Relaxed structures: Y4Ge3

The amount of As in Y4Ge3 was varied, by putting it in place of one Ge atom in cells of 28 and 14 atoms. In each cell the atoms and the lattice relaxed.

Y4Ge3 (I-43d), relaxed in r2SCAN (VASP):
{"group": "I-43d", "cell": {"a": 8.845}, "sites": [["Ge", "12b", 0, 0.25, 0.875], ["Y", "16c", 0.0649, 0.4351, 0.5649]]}

Y4Ge3 (I-43d), relaxed in PBEsol (Quantum ESPRESSO):
{"group": "I-43d", "cell": {"a": 8.737}, "sites": [["Ge", "12b", 0, 0.25, 0.875], ["Y", "16c", 0.0663, 0.4337, 0.5663]]}

Y4Ge3 (I-43d), relaxed in LDA (SIESTA):
{"group": "I-43d", "cell": {"a": 8.663}, "sites": [["Ge", "12b", 0, 0.25, 0.875], ["Y", "16c", 0.0663, 0.4337, 0.5663]]}

As substituting for Ge in Y4Ge3 (I-43d), 8.33% As, relaxed in r2SCAN (VASP):
{"group": "P-4", "cell": {"a": 8.831, "c": 8.835}, "sites": [["As", "1c", 0.5, 0.5, 0], ["Ge", "1b", 0, 0, 0.5], ["Ge", "2g", 0, 0.5, 0.7497], ["Ge", "4h", 0.1262, 0.251, 0.1244], ["Ge", "4h", 0.2508, 0.6247, 0.3734], ["Y", "4h", 0.0646, 0.3153, 0.4399], ["Y", "4h", 0.0653, 0.1848, 0.8095], ["Y", "4h", 0.1844, 0.566, 0.0593], ["Y", "4h", 0.3145, 0.5661, 0.6882]]}

As substituting for Ge in Y4Ge3 (I-43d), 8.33% As, relaxed in PBEsol (Quantum ESPRESSO):
{"group": "P-4", "cell": {"a": 8.723, "c": 8.725}, "sites": [["As", "1c", 0.5, 0.5, 0], ["Ge", "1b", 0, 0, 0.5], ["Ge", "2g", 0, 0.5, 0.7501], ["Ge", "4h", 0.1255, 0.251, 0.1246], ["Ge", "4h", 0.2507, 0.6249, 0.3738], ["Y", "4h", 0.0662, 0.3168, 0.4416], ["Y", "4h", 0.0666, 0.1833, 0.8083], ["Y", "4h", 0.1837, 0.5672, 0.0582], ["Y", "4h", 0.3161, 0.5673, 0.6903]]}

As substituting for Ge in Y4Ge3 (I-43d), 8.33% As, relaxed in LDA (SIESTA):
{"group": "P-4", "cell": {"a": 8.65, "c": 8.651}, "sites": [["As", "1c", 0.5, 0.5, 0], ["Ge", "1b", 0, 0, 0.5], ["Ge", "2g", 0, 0.5, 0.7501], ["Ge", "4h", 0.1255, 0.251, 0.1246], ["Ge", "4h", 0.2508, 0.6249, 0.3739], ["Y", "4h", 0.0663, 0.3169, 0.4417], ["Y", "4h", 0.0667, 0.1832, 0.8082], ["Y", "4h", 0.1835, 0.5674, 0.0582], ["Y", "4h", 0.3162, 0.5674, 0.6906]]}

As substituting for Ge in Y4Ge3 (I-43d), 16.7% As, relaxed in r2SCAN (VASP):
{"group": "I-4", "cell": {"a": 8.817, "c": 8.826}, "sites": [["As", "2d", 0, 0.5, 0.75], ["Ge", "2b", 0, 0, 0.5], ["Ge", "8g", 0.1257, 0.7502, 0.1242], ["Y", "8g", 0.0657, 0.8159, 0.8093], ["Y", "8g", 0.0664, 0.6853, 0.4389]]}

As substituting for Ge in Y4Ge3 (I-43d), 16.7% As, relaxed in PBEsol (Quantum ESPRESSO):
{"group": "I-4", "cell": {"a": 8.711, "c": 8.715}, "sites": [["As", "2d", 0, 0.5, 0.75], ["Ge", "2b", 0, 0, 0.5], ["Ge", "8g", 0.1253, 0.7502, 0.1244], ["Y", "8g", 0.067, 0.8166, 0.808], ["Y", "8g", 0.0675, 0.6836, 0.4408]]}

As substituting for Ge in Y4Ge3 (I-43d), 16.7% As, relaxed in LDA (SIESTA):
{"group": "I-4", "cell": {"a": 8.639, "c": 8.639}, "sites": [["As", "2d", 0, 0.5, 0.75], ["Ge", "2b", 0, 0, 0.5], ["Ge", "8g", 0.1254, 0.7502, 0.1244], ["Y", "8g", 0.0672, 0.8168, 0.8079], ["Y", "8g", 0.0675, 0.6834, 0.441]]}
